Relaxed structures: PbSi3Ge4

One point defect at a time was put into PbSi3Ge4: Ge vacancy (next to 4 Si); Si-on-Ge antisite (next to 2 Pb and 2 Si). The perfect cell has 32 atoms. Its lattice was held, and the atoms relaxed.

A neutral Ge vacancy (next to 4 Si) in PbSi3Ge4 (P-4m2), 32-atom cell, relaxed in PBEsol (GPAW):
31
Lattice="0 8.0721 0 -8.0721 0 0 4.0361 4.0361 11.5647" pbc="T T T"
Ge -2.076 7.994 1.145
Ge -2.083 3.973 1.21
Ge -6.116 3.978 1.32
Ge -6.122 7.992 1.27
Si -4.056 7.995 2.605
Si -0.11 7.994 2.616
Si -4.047 3.976 2.664
Si -0.119 3.984 2.668
Ge -3.887 1.928 3.983
Ge -0.281 1.929 3.994
Ge -3.858 6.009 4.016
Ge -0.324 6.014 4.029
Pb 1.947 6.04 5.591
Pb -6.114 9.959 5.595
Pb -2.1 9.603 6.138
Pb -2.112 6.486 6.232
Ge -2.065 3.977 7.371
Ge 1.953 3.965 7.418
Ge 1.97 7.998 7.513
Si -3.885 7.991 8.508
Ge -0.328 8.037 8.518
Si -4.066 3.962 8.75
Si -0.084 3.939 8.789
Ge -4.061 6.045 10.042
Ge -4.057 9.949 10.029
Ge -0.091 6.031 10.066
Si -0.087 9.983 10.063
Si 1.936 9.986 11.35
Si 1.962 6.015 11.383
Si -2.05 10.009 11.45
Si -2.082 5.995 11.486

A neutral Si-on-Ge antisite (next to 2 Pb and 2 Si) in PbSi3Ge4 (P-4m2), 32-atom cell, relaxed in PBEsol (GPAW):
32
Lattice="0 8.0721 0 -8.0721 0 0 4.0361 4.0361 11.5647" pbc="T T T"
Si -6.061 6.054 0.013
Si -2.011 6.054 0.013
Ge -6.06 4.029 1.367
Ge -2.012 4.029 1.367
Ge -6.06 8.079 1.367
Ge -2.012 8.079 1.367
Si -4.036 4.032 2.726
Si 0 4.008 2.749
Si -4.036 8.077 2.726
Si 0 8.1 2.749
Ge -4.036 2.018 4.069
Si 0 2.018 4.057
Ge -4.036 6.054 4.062
Ge 0 6.054 4.066
Pb -1.988 2.018 5.756
Pb 1.988 2.018 5.756
Pb -2.019 6.054 5.786
Pb 2.019 6.054 5.786
Ge -2.013 4.026 7.494
Ge 2.013 4.026 7.494
Ge -2.013 8.083 7.494
Ge 2.013 8.083 7.494
Si -4.036 4.027 8.828
Si 0 4.031 8.842
Si -4.036 8.081 8.828
Si 0 8.077 8.842
Ge -4.036 6.054 10.188
Ge 0 6.054 10.201
Ge -4.036 10.09 10.207
Ge 0 10.09 10.22
Si -2.021 6.054 11.559
Si 2.021 6.054 11.559
